Relaxed structures: In4GaP4As

In In4GaP4As, one P atom in 12 (site 1 of 4) was replaced by Ge or Se. All runs used one cell of 30 atoms, in which the atoms and the lattice relaxed.

In4GaP4As (Cm), relaxed in PBE (VASP):
{"group": "Cm", "cell": {"a": 7.246, "b": 4.185, "c": 17.275, "beta": 98.05}, "sites": [["As", "2a", 0.352, 0, 0.0557], ["Ga", "2a", 0.3005, 0.5, 0.4018], ["In", "2a", 0.0983, 0.5, 0.7951], ["In", "2a", 0.1978, 0, 0.5932], ["In", "2a", 0.4039, 0, 0.2114], ["In", "2a", 0.4988, 0.5, 0.9967], ["P", "2a", 0.0485, 0.5, 0.6448], ["P", "2a", 0.1472, 0, 0.4422], ["P", "2a", 0.2542, 0.5, 0.2623], ["P", "2a", 0.4489, 0.5, 0.8467]]}

Ge substituting for P (site 1 of 4) in In4GaP4As (Cm), 1 in 12, relaxed in PBE (VASP):
30
Lattice="6.287 -3.6298 -0.0279 6.2908 3.6364 -0.014 -2.153 1.243 17.1578" pbc="T T T"
As 2.089 -1.193 0.978
As 6.27 -1.211 0.964
As 4.192 2.425 0.961
In 2.075 -1.183 3.636
In 6.255 -1.203 3.622
In 4.178 2.433 3.625
P 2.079 1.233 4.505
P 6.277 1.222 4.482
P 10.455 1.221 4.477
Ga 2.077 1.228 6.894
Ga 6.267 1.228 6.872
Ga 10.459 1.226 6.866
P 4.177 0.016 7.554
P 8.362 0.018 7.551
P 6.271 3.643 7.554
In 4.183 0.021 10.144
In 8.351 0.024 10.144
In 6.27 3.636 10.144
P 2.095 -1.187 11.021
P 6.269 -1.219 11.007
P 4.166 2.44 11.029
In 2.06 -1.167 13.604
In 6.233 -1.199 13.59
In 4.117 2.468 13.614
P 2.055 1.239 14.509
Ge 6.257 1.233 14.511
P 10.438 1.239 14.481
In 4.124 -2.378 17.067
In 2.027 1.25 17.081
In 6.203 1.264 17.113

Se substituting for P (site 1 of 4) in In4GaP4As (Cm), 1 in 12, relaxed in PBE (VASP):
30
Lattice="6.3439 -3.6626 0.0025 6.3359 3.6489 0.0012 -2.1095 1.2179 17.1294" pbc="T T T"
In 8.454 -0.01 0.134
As 2.109 -1.187 0.98
As 6.309 -1.237 0.981
As 4.248 2.418 0.975
In 2.118 -1.215 3.671
In 6.338 -1.232 3.672
In 4.236 2.425 3.668
P 2.114 1.221 4.498
P 6.346 1.208 4.501
P 10.562 1.203 4.501
Ga 2.119 1.215 6.9
Ga 6.339 1.211 6.902
Ga 10.57 1.202 6.902
P 4.228 -0.002 7.554
P 8.458 -0.012 7.553
P 6.334 3.646 7.554
In -0.001 0.003 10.13
In 4.223 -0.006 10.131
In 8.464 -0.015 10.129
P 6.342 -1.223 10.999
P 4.226 2.431 11.004
P 8.448 2.426 10.999
In 6.35 -1.367 13.545
In 2.242 -1.157 13.544
In 4.114 2.496 13.554
P 4.235 -2.438 14.516
P 2.112 1.209 14.515
Se 6.347 1.207 14.498
In 4.233 -2.441 17.104
In 2.113 1.213 17.103
